Relaxed structures: Ta2Ir2Au

The amount of Ti in Ta2Ir2Au was varied, by putting it in place of one Ta atom in cells of 30, 20 and 10 atoms. In each cell the atoms and the lattice relaxed.

Ta2Ir2Au (P4/mbm), relaxed in PBEsol:
{"group": "P4/mbm", "cell": {"a": 7.566, "c": 2.903}, "sites": [["Au", "2b", 0, 0, 0.5], ["Ir", "4h", 0.132, 0.368, 0.5], ["Ta", "4g", 0.1639, 0.6639, 0]]}

Ta2Ir2Au (P4/mbm), relaxed in r2SCAN+SOC:
{"group": "P4/mbm", "cell": {"a": 7.593, "c": 2.923}, "sites": [["Au", "2b", 0, 0, 0.5], ["Ir", "4h", 0.1325, 0.3675, 0.5], ["Ta", "4g", 0.1632, 0.6632, 0]]}

Ta2Ir2Au (P4/mbm), relaxed in HSE06:
{"group": "P4/mbm", "cell": {"a": 7.552, "c": 2.944}, "sites": [["Au", "2b", 0, 0, 0.5], ["Ir", "4h", 0.1323, 0.3677, 0.5], ["Ta", "4g", 0.1638, 0.6638, 0]]}

Ta2Ir2Au (P4/mbm), relaxed in HSE12s+SOC:
{"group": "P4/mbm", "cell": {"a": 7.54, "c": 2.938}, "sites": [["Au", "2b", 0, 0, 0.5], ["Ir", "4h", 0.1322, 0.3678, 0.5], ["Ta", "4g", 0.1638, 0.6638, 0]]}

Ti substituting for Ta in Ta2Ir2Au (P4/mbm), 8.33% Ti, relaxed in r2SCAN:
{"group": "Amm2", "cell": {"a": 8.785, "b": 10.733, "c": 10.704}, "sites": [["Au", "4e", 0.5, 0.249, 0.2504], ["Au", "8f", 0.1668, 0.2499, 0.7501], ["Ir", "2b", 0.5, 0, 0.1324], ["Ir", "2b", 0.5, 0, 0.8653], ["Ir", "4c", 0.1651, 0, 0.8653], ["Ir", "4c", 0.1668, 0, 0.1331], ["Ir", "4e", 0.5, 0.1329, 0.501], ["Ir", "8f", 0.1663, 0.1329, 0.5012], ["Ta", "2a", 0, 0, 0.3389], ["Ta", "4c", 0.3304, 0, 0.6627], ["Ta", "4c", 0.3331, 0, 0.3381], ["Ta", "4d", 0, 0.1629, 0.0002], ["Ta", "8f", 0.333, 0.1626, 0.9985], ["Ti", "2a", 0, 0, 0.6626]]}

Ti substituting for Ta in Ta2Ir2Au (P4/mbm), 8.33% Ti, relaxed in PBEsol:
{"group": "Amm2", "cell": {"a": 8.721, "b": 10.687, "c": 10.648}, "sites": [["Au", "4e", 0.5, 0.249, 0.2503], ["Au", "8f", 0.1668, 0.2498, 0.2502], ["Ir", "2b", 0.5, 0, 0.1317], ["Ir", "2b", 0.5, 0, 0.8661], ["Ir", "4c", 0.1648, 0, 0.8656], ["Ir", "4c", 0.1668, 0, 0.1322], ["Ir", "4e", 0.5, 0.1322, 0.5011], ["Ir", "8f", 0.1661, 0.1321, 0.5015], ["Ta", "2a", 0, 0, 0.3378], ["Ta", "4c", 0.3305, 0, 0.6637], ["Ta", "4c", 0.3331, 0, 0.3372], ["Ta", "4d", 0, 0.1639, 0.0001], ["Ta", "8f", 0.333, 0.1636, 0.9984], ["Ti", "2a", 0, 0, 0.6635]]}

Ti substituting for Ta in Ta2Ir2Au (P4/mbm), 8.33% Ti, relaxed in r2SCAN+SOC:
{"group": "Amm2", "cell": {"a": 8.786, "b": 10.718, "c": 10.69}, "sites": [["Au", "4e", 0.5, 0.2491, 0.2503], ["Au", "8f", 0.1668, 0.2497, 0.75], ["Ir", "2b", 0.5, 0, 0.1322], ["Ir", "2b", 0.5, 0, 0.8657], ["Ir", "4c", 0.1651, 0, 0.8657], ["Ir", "4c", 0.1668, 0, 0.1328], ["Ir", "4e", 0.5, 0.1327, 0.5009], ["Ir", "8f", 0.1663, 0.1326, 0.5011], ["Ta", "2a", 0, 0, 0.3384], ["Ta", "4c", 0.3305, 0, 0.6631], ["Ta", "4c", 0.3331, 0, 0.3377], ["Ta", "4d", 0, 0.1634, 0.0002], ["Ta", "8f", 0.3329, 0.1631, 0.9986], ["Ti", "2a", 0, 0, 0.6632]]}

Ti substituting for Ta in Ta2Ir2Au (P4/mbm), 8.33% Ti, relaxed in HSE06:
{"group": "Amm2", "cell": {"a": 8.825, "b": 10.675, "c": 10.652}, "sites": [["Au", "4e", 0.5, 0.2497, 0.2501], ["Au", "8f", 0.1668, 0.2496, 0.75], ["Ir", "2b", 0.5, 0, 0.1322], ["Ir", "2b", 0.5, 0, 0.8663], ["Ir", "4c", 0.1649, 0, 0.8661], ["Ir", "4c", 0.1667, 0, 0.1328], ["Ir", "4e", 0.5, 0.1325, 0.5005], ["Ir", "8f", 0.1663, 0.1325, 0.5009], ["Ta", "2a", 0, 0, 0.3384], ["Ta", "4c", 0.3304, 0, 0.6634], ["Ta", "4c", 0.3331, 0, 0.3374], ["Ta", "4d", 0, 0.1636, 0.0002], ["Ta", "8f", 0.333, 0.1634, 0.9988], ["Ti", "2a", 0, 0, 0.663]]}

Ti substituting for Ta in Ta2Ir2Au (P4/mbm), 12.5% Ti, relaxed in r2SCAN:
{"group": "Amm2", "cell": {"a": 5.858, "b": 10.725, "c": 10.688}, "sites": [["Au", "8f", 0.2501, 0.2498, 0.2502], ["Ir", "4c", 0.2478, 0, 0.8646], ["Ir", "4c", 0.2508, 0, 0.1327], ["Ir", "8f", 0.2493, 0.1329, 0.5016], ["Ta", "2a", 0, 0, 0.3388], ["Ta", "2b", 0.5, 0, 0.3393], ["Ta", "2b", 0.5, 0, 0.6626], ["Ta", "4d", 0, 0.1627, 0.9998], ["Ta", "4e", 0.5, 0.1627, 0.9975], ["Ti", "2a", 0, 0, 0.6626]]}

Ti substituting for Ta in Ta2Ir2Au (P4/mbm), 12.5% Ti, relaxed in PBEsol:
{"group": "Amm2", "cell": {"a": 5.814, "b": 10.684, "c": 10.626}, "sites": [["Au", "8f", 0.2501, 0.2493, 0.2504], ["Ir", "4c", 0.2473, 0, 0.865], ["Ir", "4c", 0.2508, 0, 0.1318], ["Ir", "8f", 0.249, 0.1321, 0.5021], ["Ta", "2a", 0, 0, 0.3377], ["Ta", "2b", 0.5, 0, 0.3383], ["Ta", "2b", 0.5, 0, 0.6636], ["Ta", "4d", 0, 0.1637, 0.9996], ["Ta", "4e", 0.5, 0.1638, 0.9972], ["Ti", "2a", 0, 0, 0.6634]]}

Ti substituting for Ta in Ta2Ir2Au (P4/mbm), 12.5% Ti, relaxed in r2SCAN+SOC:
{"group": "Amm2", "cell": {"a": 5.858, "b": 10.712, "c": 10.673}, "sites": [["Au", "8f", 0.25, 0.2499, 0.2501], ["Ir", "4c", 0.2477, 0, 0.865], ["Ir", "4c", 0.2509, 0, 0.1325], ["Ir", "8f", 0.2494, 0.1326, 0.5015], ["Ta", "2a", 0, 0, 0.3383], ["Ta", "2b", 0.5, 0, 0.3388], ["Ta", "2b", 0.5, 0, 0.663], ["Ta", "4d", 0, 0.1632, 0], ["Ta", "4e", 0.5, 0.1632, 0.9975], ["Ti", "2a", 0, 0, 0.6631]]}

Ti substituting for Ta in Ta2Ir2Au (P4/mbm), 12.5% Ti, relaxed in HSE06:
{"group": "Amm2", "cell": {"a": 5.875, "b": 10.676, "c": 10.648}, "sites": [["Au", "8f", 0.2502, 0.2497, 0.75], ["Ir", "4c", 0.2476, 0, 0.8654], ["Ir", "4c", 0.2508, 0, 0.1328], ["Ir", "8f", 0.2493, 0.1327, 0.5011], ["Ta", "2a", 0, 0, 0.3387], ["Ta", "2b", 0.5, 0, 0.339], ["Ta", "2b", 0.5, 0, 0.6629], ["Ta", "4d", 0, 0.163, 0], ["Ta", "4e", 0.5, 0.1631, 0.998], ["Ti", "2a", 0, 0, 0.6627]]}

Ti substituting for Ta in Ta2Ir2Au (P4/mbm), 25% Ti, relaxed in r2SCAN:
10
Lattice="0 0 2.9285 7.544 -0.0194 0 -0.0194 7.544 0" pbc="T T T"
Ta 2.525 1.201 0
Ta 6.339 2.557 0
Ti 1.213 4.994 0
Ta 4.964 6.288 0
Ir 4.774 0.992 1.464
Ir 1.018 2.785 1.464
Au 3.761 3.763 1.464
Ir 6.547 4.78 1.464
Ir 2.72 6.502 1.464
Au -0.019 7.543 1.464

Ti substituting for Ta in Ta2Ir2Au (P4/mbm), 25% Ti, relaxed in PBEsol:
10
Lattice="0 0 2.9063 7.5054 -0.0276 0 -0.0276 7.5054 0" pbc="T T T"
Ta 2.498 1.197 0
Ta 6.294 2.527 0
Ti 1.208 4.974 0
Ta 4.936 6.237 0
Au 7.504 -0.018 1.453
Ir 4.739 0.972 1.453
Ir 1.011 2.783 1.453
Au 3.748 3.737 1.453
Ir 6.522 4.75 1.453
Ir 2.696 6.463 1.453

Ti substituting for Ta in Ta2Ir2Au (P4/mbm), 25% Ti, relaxed in r2SCAN+SOC:
10
Lattice="0 0 2.9303 7.5318 -0.0219 0 -0.0219 7.5318 0" pbc="T T T"
Ta 2.516 1.203 0
Ta 6.324 2.547 0
Ti 1.213 4.99 0
Ta 4.958 6.271 0
Ir 4.764 0.988 1.465
Ir 1.013 2.781 1.465
Au 3.753 3.756 1.465
Ir 6.536 4.768 1.465
Ir 2.717 6.494 1.465
Au -0.021 7.53 1.465

Ti substituting for Ta in Ta2Ir2Au (P4/mbm), 25% Ti, relaxed in HSE06:
10
Lattice="0 0 2.9336 7.5183 -0.02 0 -0.02 7.5183 0" pbc="T T T"
Ta 2.518 1.2 0
Ta 6.319 2.55 0
Ti 1.208 4.977 0
Ta 4.949 6.267 0
Ir 4.758 0.989 1.467
Ir 1.009 2.771 1.467
Au 3.742 3.751 1.467
Ir 6.52 4.758 1.467
Ir 2.716 6.485 1.467
Au -0.018 7.512 1.467

Ti substituting for Ta in Ta2Ir2Au (P4/mbm), 25% Ti, relaxed in HSE12s+SOC:
10
Lattice="0 0 2.9327 7.4974 -0.0222 0 -0.0222 7.4974 0" pbc="T T T"
Ta 2.507 1.198 0
Ta 6.297 2.537 0
Ti 1.206 4.966 0
Ta 4.936 6.245 0
Ir 4.743 0.983 1.466
Ir 1.004 2.765 1.466
Au 3.731 3.739 1.466
Ir 6.503 4.742 1.466
Ir 2.709 6.469 1.466
Au -0.021 7.491 1.466
